Relaxed structures: Zr6NiZn

A uniaxial stress strained Zr6NiZn along [111]. Positive strain is tensile. The atoms and the rest of the lattice relaxed, so that the only stress is the imposed one.

Zr6NiZn (Pm-3), -1.6% uniaxial strain along [111], relaxed in PBEsol (VASP):
{"group": "R-3", "cell": {"a": 7.662, "c": 9.158}, "sites": [["Ni", "3b", 0, 0, 0.5], ["Zn", "3a", 0, 0, 0], ["Zr", "18f", 0.0003, 0.2459, 0.7461]]}

Zr6NiZn (Pm-3), -0.8% uniaxial strain along [111], relaxed in PBEsol (VASP):
{"group": "R-3", "cell": {"a": 7.629, "c": 9.232}, "sites": [["Ni", "3b", 0, 0, 0.5], ["Zn", "3a", 0, 0, 0], ["Zr", "18f", 0.0013, 0.7525, 0.2523]]}

Zr6NiZn (Pm-3), +0.8% uniaxial strain along [111], relaxed in PBEsol (VASP):
{"group": "R-3", "cell": {"a": 7.572, "c": 9.381}, "sites": [["Ni", "3b", 0, 0, 0.5], ["Zn", "3a", 0, 0, 0], ["Zr", "18f", 0.0032, 0.2531, 0.2504]]}

Zr6NiZn (Pm-3), +1.6% uniaxial strain along [111], relaxed in PBEsol (VASP):
{"group": "R-3", "cell": {"a": 7.547, "c": 9.456}, "sites": [["Ni", "3b", 0, 0, 0.5], ["Zn", "3a", 0, 0, 0], ["Zr", "18f", 0.0038, 0.2545, 0.2499]]}

Zr6NiZn (Pm-3), +1.6% uniaxial strain along [111], other dimensions held, relaxed in PBEsol (VASP):
{"group": "R-3", "cell": {"a": 7.599, "c": 9.456}, "sites": [["Ni", "3b", 0, 0, 0.5], ["Zn", "3a", 0, 0, 0], ["Zr", "18f", 0.0035, 0.2539, 0.2501]]}
